Relaxed structures: Ge3Si5

One point defect at a time was put into Ge3Si5: Si vacancy (site 5 of 5); Ge vacancy (site 1 of 3); Ge vacancy (site 2 of 3). The perfect cell has 32 atoms. Its lattice was held, and the atoms relaxed.

A neutral Si vacancy (site 5 of 5) in Ge3Si5 (R3m), 32-atom cell, relaxed in PBEsol (GPAW):
{"group": "R3m", "cell": {"a": 7.818, "c": 38.287}, "sites": [["Ge", "3a", 0, 0, 0.1264], ["Ge", "3a", 0, 0, 0.4348], ["Ge", "3a", 0, 0, 0.9257], ["Ge", "9b", 0.0003, 0.5002, 0.437], ["Ge", "9b", 0.0013, 0.5006, 0.1271], ["Ge", "9b", 0.0035, 0.5018, 0.9398], ["Si", "3a", 0, 0, 0.1891], ["Si", "3a", 0, 0, 0.3708], ["Si", "3a", 0, 0, 0.626], ["Si", "3a", 0, 0, 0.6876], ["Si", "9b", 0.0034, 0.5017, 0.8772], ["Si", "9b", 0.0049, 0.5025, 0.686], ["Si", "9b", 0.0156, 0.5078, 0.1899], ["Si", "9b", 0.0168, 0.5084, 0.624], ["Si", "9b", 0.1668, 0.3336, 0.7072]]}

A neutral Ge vacancy (site 1 of 3) in Ge3Si5 (R3m), 32-atom cell, relaxed in PBEsol (GPAW):
{"group": "R3m", "cell": {"a": 7.818, "c": 38.287}, "sites": [["Ge", "3a", 0, 0, 0.4384], ["Ge", "3a", 0, 0, 0.6251], ["Ge", "9b", 0.0002, 0.5001, 0.438], ["Ge", "9b", 0.0027, 0.5014, 0.9365], ["Ge", "9b", 0.0283, 0.5142, 0.6233], ["Si", "3a", 0, 0, 0.1258], ["Si", "3a", 0, 0, 0.1874], ["Si", "3a", 0, 0, 0.3737], ["Si", "3a", 0, 0, 0.6882], ["Si", "3a", 0, 0, 0.8786], ["Si", "9b", 0.0028, 0.5014, 0.6873], ["Si", "9b", 0.1668, 0.3335, 0.708], ["Si", "9b", 0.1669, 0.3338, 0.207], ["Si", "9b", 0.1679, 0.3357, 0.4599], ["Si", "9b", 0.1691, 0.3383, 0.5222]]}

A neutral Ge vacancy (site 2 of 3) in Ge3Si5 (R3m), 32-atom cell, relaxed in PBEsol (GPAW):
{"group": "R3m", "cell": {"a": 7.818, "c": 38.287}, "sites": [["Ge", "3a", 0, 0, 0.4371], ["Ge", "3a", 0, 0, 0.9377], ["Ge", "9b", 0.0021, 0.501, 0.9372], ["Ge", "9b", 0.1682, 0.3365, 0.4588], ["Ge", "9b", 0.1815, 0.3629, 0.7721], ["Si", "3a", 0, 0, 0.1845], ["Si", "3a", 0, 0, 0.374], ["Si", "3a", 0, 0, 0.6255], ["Si", "3a", 0, 0, 0.6882], ["Si", "3a", 0, 0, 0.8747], ["Si", "9b", 0, 0.5, 0.6256], ["Si", "9b", 0.0002, 0.5001, 0.6874], ["Si", "9b", 0.0002, 0.5001, 0.1883], ["Si", "9b", 0.004, 0.502, 0.8733], ["Si", "9b", 0.168, 0.3361, 0.7081]]}

A neutral Ge vacancy (site 2 of 3) in Ge3Si5 (R3m), 32-atom cell, relaxed in r2SCAN (VASP):
{"group": "R3m", "cell": {"a": 7.811, "c": 38.268}, "sites": [["Ge", "3a", 0, 0, 0.4367], ["Ge", "3a", 0, 0, 0.9378], ["Ge", "9b", 0.0016, 0.5008, 0.9374], ["Ge", "9b", 0.1669, 0.3337, 0.4594], ["Ge", "9b", 0.1743, 0.3485, 0.7711], ["Si", "3a", 0, 0, 0.1858], ["Si", "3a", 0, 0, 0.3738], ["Si", "3a", 0, 0, 0.6253], ["Si", "3a", 0, 0, 0.6874], ["Si", "3a", 0, 0, 0.8748], ["Si", "9b", 0.0001, 0.5001, 0.6873], ["Si", "9b", 0.0005, 0.5002, 0.1887], ["Si", "9b", 0.004, 0.502, 0.8738], ["Si", "9b", 0.1667, 0.3334, 0.959], ["Si", "9b", 0.1674, 0.3347, 0.7076]]}
